Relaxed structures: GeSi3C3Sn

A uniaxial stress strained GeSi3C3Sn along [1-100]. Positive strain is tensile. Indices refer to the conventional cell of the ordered crystal (R3m). The atoms and the rest of the lattice relaxed, so that the only stress is the imposed one.

GeSi3C3Sn (R3m), -0.5% uniaxial strain along [1-100], relaxed in PBEsol (VASP):
{"group": "Cm", "cell": {"a": 5.748, "b": 3.34, "c": 11.675, "beta": 99.52}, "sites": [["C", "2a", 0.0062, 0.5, 0.5178], ["C", "2a", 0.2428, 0, 0.7281], ["C", "2a", 0.4984, 0.5, 0.995], ["Ge", "2a", 0.2493, 0.5, 0.2464], ["Si", "2a", 0.1797, 0.5, 0.0396], ["Si", "2a", 0.1893, 0, 0.5675], ["Si", "2a", 0.451, 0, 0.354], ["Sn", "2a", 0.4332, 0.5, 0.8015]]}

GeSi3C3Sn (R3m), +0.5% uniaxial strain along [1-100], relaxed in PBEsol (VASP):
{"group": "Cm", "cell": {"a": 5.806, "b": 3.331, "c": 11.658, "beta": 99.48}, "sites": [["C", "2a", 0.0017, 0, 0.005], ["C", "2a", 0.2573, 0.5, 0.2716], ["C", "2a", 0.4943, 0, 0.4821], ["Ge", "2a", 0.2515, 0, 0.7534], ["Si", "2a", 0.0484, 0.5, 0.6461], ["Si", "2a", 0.311, 0.5, 0.4325], ["Si", "2a", 0.3201, 0, 0.9605], ["Sn", "2a", 0.0657, 0, 0.1988]]}

GeSi3C3Sn (R3m), +1% uniaxial strain along [1-100], relaxed in PBEsol (VASP):
{"group": "Cm", "cell": {"a": 5.835, "b": 3.328, "c": 11.647, "beta": 99.46}, "sites": [["C", "2a", 0.0018, 0, 0.0049], ["C", "2a", 0.2574, 0.5, 0.2715], ["C", "2a", 0.4944, 0, 0.4821], ["Ge", "2a", 0.2519, 0, 0.7532], ["Si", "2a", 0.048, 0.5, 0.6463], ["Si", "2a", 0.3111, 0.5, 0.4325], ["Si", "2a", 0.32, 0, 0.9606], ["Sn", "2a", 0.0652, 0, 0.1989]]}

GeSi3C3Sn (R3m), +1% uniaxial strain along [1-100], other dimensions held, relaxed in PBEsol (VASP):
{"group": "Cm", "cell": {"a": 5.835, "b": 3.335, "c": 11.67, "beta": 99.59}, "sites": [["C", "2a", 0.0016, 0, 0.005], ["C", "2a", 0.2572, 0.5, 0.2715], ["C", "2a", 0.4946, 0, 0.4822], ["Ge", "2a", 0.2523, 0, 0.7531], ["Si", "2a", 0.0484, 0.5, 0.6462], ["Si", "2a", 0.3112, 0.5, 0.4325], ["Si", "2a", 0.3197, 0, 0.9606], ["Sn", "2a", 0.065, 0, 0.199]]}
